Relaxed structures: Zr3MoRu2Si3

Films of Zr3MoRu2Si3 with (010) faces were cut to different thicknesses. Each has the bulk's composition, and bare surfaces. Indices refer to the conventional cell of the ordered crystal (Amm2). On the hexagonal axes of the simpler crystal in which Mo and Ru aren't told apart, (010) is of the type {10-10}. The in-plane lattice was held at the bulk's, and all atoms relaxed.

Zr3MoRu2Si3 (Amm2), relaxed in PBEsol (GPAW):
{"group": "Amm2", "cell": {"a": 3.489, "b": 11.788, "c": 6.911}, "sites": [["Mo", "2a", 0, 0, 0.2486], ["Ru", "4d", 0, 0.1251, 0.8744], ["Si", "2b", 0.5, 0, 0.9926], ["Si", "4d", 0, 0.168, 0.5021], ["Zr", "2b", 0.5, 0, 0.5908], ["Zr", "4e", 0.5, 0.2021, 0.2075]]}

The (010) surface of Zr3MoRu2Si3 (Amm2), 5.9 Å film, relaxed in r2SCAN (VASP):
9
Lattice="6.9673 0 0 0 3.5005 0 0 0 17.765" pbc="T T F"
Zr 2.057 1.75 6.646
Si 6.868 0 6.803
Ru 4.399 0 7.453
Mo 1.748 0 8.882
Si 3.609 1.75 8.882
Zr 6.314 1.75 8.882
Ru 4.399 0 10.312
Si 6.868 0 10.962
Zr 2.057 1.75 11.119

The (010) surface of Zr3MoRu2Si3 (Amm2), 5.9 Å film, relaxed in PBEsol (GPAW):
9
Lattice="6.9116 0 0 0 3.4881 0 0 0 17.765" pbc="T T F"
Zr 2.056 1.744 6.658
Si 6.814 0 6.82
Ru 4.355 0 7.451
Mo 1.727 0 8.882
Si 3.577 1.744 8.882
Zr 6.259 1.744 8.882
Ru 4.355 0 10.314
Si 6.814 0 10.945
Zr 2.056 1.744 11.107

The (010) surface of Zr3MoRu2Si3 (Amm2), 11.8 Å film, relaxed in r2SCAN (VASP):
18
Lattice="6.9673 0 0 0 3.5005 0 0 0 23.655" pbc="T T F"
Zr 2.058 1.75 6.594
Si 6.87 0 6.793
Ru 4.391 0 7.446
Mo 1.744 0 8.841
Si 3.575 1.75 8.848
Zr 6.336 1.75 8.873
Ru 4.357 0 10.349
Si 6.95 0 10.863
Zr 2.039 1.75 11.239
Zr 5.523 1.75 12.416
Si 3.467 0 12.792
Ru 0.873 0 13.306
Mo 5.227 0 14.814
Si 0.092 1.75 14.807
Zr 2.853 1.75 14.782
Ru 0.907 0 16.209
Si 3.386 0 16.862
Zr 5.542 1.75 17.061

The (010) surface of Zr3MoRu2Si3 (Amm2), 11.8 Å film, relaxed in PBEsol (GPAW):
18
Lattice="6.9116 0 0 0 3.4881 0 0 0 23.655" pbc="T T F"
Zr 2.062 1.744 6.628
Si 6.817 0 6.827
Ru 4.349 0 7.472
Mo 1.725 0 8.86
Si 3.544 1.744 8.879
Zr 6.284 1.744 8.891
Ru 4.323 0 10.366
Si 6.893 0 10.866
Zr 2.019 1.744 11.247
Zr 5.475 1.744 12.408
Si 3.437 0 12.789
Ru 0.868 0 13.289
Mo 5.18 0 14.795
Si 0.088 1.744 14.776
Zr 2.828 1.744 14.764
Ru 0.893 0 16.183
Si 3.361 0 16.828
Zr 5.517 1.744 17.027

The (010) surface of Zr3MoRu2Si3 (Amm2), 17.7 Å film, relaxed in r2SCAN (VASP):
27
Lattice="6.9673 0 0 0 3.5005 0 0 0 29.5449" pbc="T T F"
Zr 2.057 1.75 6.554
Si 6.869 0 6.758
Ru 4.391 0 7.408
Mo 1.743 0 8.804
Si 3.575 1.75 8.807
Zr 6.336 1.75 8.84
Ru 4.352 0 10.314
Si 6.957 0 10.833
Zr 2.049 1.75 11.208
Zr 5.517 1.75 12.375
Si 3.463 0 12.773
Ru 0.877 0 13.288
Mo 5.235 0 14.772
Si 0.049 1.75 14.772
Zr 2.85 1.75 14.772
Ru 0.877 0 16.257
Si 3.463 0 16.772
Zr 5.517 1.75 17.17
Zr 2.049 1.75 18.336
Si 6.957 0 18.712
Ru 4.352 0 19.231
Mo 1.743 0 20.741
Si 3.575 1.75 20.738
Zr 6.336 1.75 20.705
Ru 4.391 0 22.137
Si 6.869 0 22.787
Zr 2.057 1.75 22.991

The (010) surface of Zr3MoRu2Si3 (Amm2), 17.7 Å film, relaxed in PBEsol (GPAW):
27
Lattice="6.9116 0 0 0 3.4881 0 0 0 29.5449" pbc="T T F"
Zr 2.058 1.744 6.622
Si 6.816 0 6.825
Ru 4.35 0 7.467
Mo 1.725 0 8.854
Si 3.544 1.744 8.87
Zr 6.284 1.744 8.889
Ru 4.319 0 10.36
Si 6.9 0 10.865
Zr 2.027 1.744 11.246
Zr 5.472 1.744 12.393
Si 3.436 0 12.792
Ru 0.871 0 13.298
Mo 5.191 0 14.772
Si 0.051 1.744 14.772
Zr 2.827 1.744 14.772
Ru 0.871 0 16.247
Si 3.436 0 16.753
Zr 5.472 1.744 17.152
Zr 2.027 1.744 18.299
Si 6.9 0 18.68
Ru 4.319 0 19.185
Mo 1.725 0 20.691
Si 3.544 1.744 20.675
Zr 6.284 1.744 20.656
Ru 4.35 0 22.078
Si 6.816 0 22.72
Zr 2.058 1.744 22.923
